Relaxed structures: AuSn

A uniaxial stress strained AuSn along [0001]. Positive strain is tensile. The atoms and the rest of the lattice relaxed, so that the only stress is the imposed one.

AuSn (P63/mmc), relaxed in LAK (VASP):
{"group": "P6_3/mmc", "cell": {"a": 4.465, "c": 5.771}, "sites": [["Au", "2a", 0, 0, 0], ["Sn", "2c", "1/3", "2/3", 0.25]]}

AuSn (P63/mmc), -1.5% uniaxial strain along [0001], relaxed in r2SCAN (VASP):
{"group": "P6_3/mmc", "cell": {"a": 4.38, "c": 5.501}, "sites": [["Au", "2a", 0, 0, 0], ["Sn", "2c", "1/3", "2/3", 0.25]]}

AuSn (P63/mmc), -1.5% uniaxial strain along [0001], relaxed in PBEsol (VASP):
{"group": "P6_3/mmc", "cell": {"a": 4.355, "c": 5.45}, "sites": [["Au", "2a", 0, 0, 0], ["Sn", "2c", "1/3", "2/3", 0.25]]}

AuSn (P63/mmc), -1.5% uniaxial strain along [0001], relaxed in LAK (VASP):
{"group": "P6_3/mmc", "cell": {"a": 4.483, "c": 5.684}, "sites": [["Au", "2a", 0, 0, 0], ["Sn", "2c", "1/3", "2/3", 0.25]]}

AuSn (P63/mmc), -1.5% uniaxial strain along [0001], relaxed in AM05 (SIESTA):
{"group": "P6_3/mmc", "cell": {"a": 4.372, "c": 5.472}, "sites": [["Au", "2a", 0, 0, 0], ["Sn", "2c", "1/3", "2/3", 0.25]]}

AuSn (P63/mmc), -0.75% uniaxial strain along [0001], relaxed in r2SCAN (VASP):
{"group": "P6_3/mmc", "cell": {"a": 4.37, "c": 5.543}, "sites": [["Au", "2a", 0, 0, 0], ["Sn", "2c", "1/3", "2/3", 0.25]]}

AuSn (P63/mmc), -0.75% uniaxial strain along [0001], relaxed in PBEsol (VASP):
{"group": "P6_3/mmc", "cell": {"a": 4.345, "c": 5.491}, "sites": [["Au", "2a", 0, 0, 0], ["Sn", "2c", "1/3", "2/3", 0.25]]}

AuSn (P63/mmc), -0.75% uniaxial strain along [0001], relaxed in LAK (VASP):
{"group": "P6_3/mmc", "cell": {"a": 4.474, "c": 5.727}, "sites": [["Au", "2a", 0, 0, 0], ["Sn", "2c", "1/3", "2/3", 0.25]]}

AuSn (P63/mmc), -0.75% uniaxial strain along [0001], relaxed in AM05 (SIESTA):
{"group": "P6_3/mmc", "cell": {"a": 4.363, "c": 5.513}, "sites": [["Au", "2a", 0, 0, 0], ["Sn", "2c", "1/3", "2/3", 0.25]]}

AuSn (P63/mmc), +0.75% uniaxial strain along [0001], relaxed in r2SCAN (VASP):
{"group": "P6_3/mmc", "cell": {"a": 4.352, "c": 5.626}, "sites": [["Au", "2a", 0, 0, 0], ["Sn", "2c", "1/3", "2/3", 0.25]]}

AuSn (P63/mmc), +0.75% uniaxial strain along [0001], relaxed in PBEsol (VASP):
{"group": "P6_3/mmc", "cell": {"a": 4.326, "c": 5.574}, "sites": [["Au", "2a", 0, 0, 0], ["Sn", "2c", "1/3", "2/3", 0.25]]}

AuSn (P63/mmc), +0.75% uniaxial strain along [0001], relaxed in LAK (VASP):
{"group": "P6_3/mmc", "cell": {"a": 4.456, "c": 5.814}, "sites": [["Au", "2a", 0, 0, 0], ["Sn", "2c", "1/3", "2/3", 0.25]]}

AuSn (P63/mmc), +0.75% uniaxial strain along [0001], relaxed in AM05 (SIESTA):
{"group": "P6_3/mmc", "cell": {"a": 4.344, "c": 5.596}, "sites": [["Au", "2a", 0, 0, 0], ["Sn", "2c", "1/3", "2/3", 0.25]]}

AuSn (P63/mmc), +1.5% uniaxial strain along [0001], relaxed in r2SCAN (VASP):
{"group": "P6_3/mmc", "cell": {"a": 4.342, "c": 5.668}, "sites": [["Au", "2a", 0, 0, 0], ["Sn", "2c", "1/3", "2/3", 0.25]]}

AuSn (P63/mmc), +1.5% uniaxial strain along [0001], relaxed in PBEsol (VASP):
{"group": "P6_3/mmc", "cell": {"a": 4.316, "c": 5.616}, "sites": [["Au", "2a", 0, 0, 0], ["Sn", "2c", "1/3", "2/3", 0.25]]}

AuSn (P63/mmc), +1.5% uniaxial strain along [0001], relaxed in LAK (VASP):
{"group": "P6_3/mmc", "cell": {"a": 4.446, "c": 5.857}, "sites": [["Au", "2a", 0, 0, 0], ["Sn", "2c", "1/3", "2/3", 0.25]]}

AuSn (P63/mmc), +1.5% uniaxial strain along [0001], relaxed in AM05 (SIESTA):
{"group": "P6_3/mmc", "cell": {"a": 4.335, "c": 5.638}, "sites": [["Au", "2a", 0, 0, 0], ["Sn", "2c", "1/3", "2/3", 0.25]]}

AuSn (P63/mmc), +1.5% uniaxial strain along [0001], other dimensions held, relaxed in r2SCAN (VASP):
{"group": "P6_3/mmc", "cell": {"a": 4.362, "c": 5.668}, "sites": [["Au", "2a", 0, 0, 0], ["Sn", "2c", "1/3", "2/3", 0.25]]}

AuSn (P63/mmc), +1.5% uniaxial strain along [0001], other dimensions held, relaxed in PBEsol (VASP):
{"group": "P6_3/mmc", "cell": {"a": 4.335, "c": 5.616}, "sites": [["Au", "2a", 0, 0, 0], ["Sn", "2c", "1/3", "2/3", 0.25]]}

AuSn (P63/mmc), +1.5% uniaxial strain along [0001], other dimensions held, relaxed in LAK (VASP):
{"group": "P6_3/mmc", "cell": {"a": 4.465, "c": 5.857}, "sites": [["Au", "2a", 0, 0, 0], ["Sn", "2c", "1/3", "2/3", 0.25]]}

AuSn (P63/mmc), +1.5% uniaxial strain along [0001], other dimensions held, relaxed in AM05 (SIESTA):
{"group": "P6_3/mmc", "cell": {"a": 4.353, "c": 5.638}, "sites": [["Au", "2a", 0, 0, 0], ["Sn", "2c", "1/3", "2/3", 0.25]]}
